Relaxed structures: CoGa

In CoGa, one Ga atom in 16 was replaced by Zr or Ta. All runs used one cell of 32 atoms, in which the atoms and the lattice relaxed.

Zr substituting for Ga in CoGa (Pm-3m), 1 in 16, spin-polarized, relaxed in r2SCAN (doubtful: the cells may be in different spin or electronic states, so their differences needn't come from the stated change):
{"group": "Fm-3m", "cell": {"a": 11.503}, "sites": [["Co", "32f", 0.1251, 0.1251, 0.3749], ["Co", "32f", 0.1284, 0.1284, 0.1284], ["Ga", "4b", 0, 0, 0.5], ["Ga", "8c", 0.25, 0.25, 0.25], ["Ga", "24d", 0, 0.25, 0.25], ["Ga", "24e", 0, 0, 0.251], ["Zr", "4a", 0, 0, 0]]}

Zr substituting for Ga in CoGa (Pm-3m), 1 in 16, spin-polarized, relaxed in PBEsol:
{"group": "Fm-3m", "cell": {"a": 11.443}, "sites": [["Co", "32f", 0.1246, 0.1246, 0.3754], ["Co", "32f", 0.1286, 0.1286, 0.1286], ["Ga", "4b", 0, 0, 0.5], ["Ga", "8c", 0.25, 0.25, 0.25], ["Ga", "24d", 0, 0.25, 0.25], ["Ga", "24e", 0, 0, 0.2503], ["Zr", "4a", 0, 0, 0]]}

Ta substituting for Ga in CoGa (Pm-3m), 1 in 16, spin-polarized, relaxed in r2SCAN (doubtful: the cells may be in different spin or electronic states, so their differences needn't come from the stated change):
{"group": "Fm-3m", "cell": {"a": 11.473}, "sites": [["Co", "32f", 0.1257, 0.1257, 0.3743], ["Co", "32f", 0.1259, 0.1259, 0.1259], ["Ga", "4b", 0, 0, 0.5], ["Ga", "8c", 0.25, 0.25, 0.25], ["Ga", "24d", 0, 0.25, 0.25], ["Ga", "24e", 0, 0, 0.2508], ["Ta", "4a", 0, 0, 0]]}

Ta substituting for Ga in CoGa (Pm-3m), 1 in 16, spin-polarized, relaxed in PBEsol:
{"group": "Fm-3m", "cell": {"a": 11.418}, "sites": [["Co", "32f", 0.1251, 0.1251, 0.3749], ["Co", "32f", 0.1263, 0.1263, 0.1263], ["Ga", "4b", 0, 0, 0.5], ["Ga", "8c", 0.25, 0.25, 0.25], ["Ga", "24d", 0, 0.25, 0.25], ["Ga", "24e", 0, 0, 0.2503], ["Ta", "4a", 0, 0, 0]]}
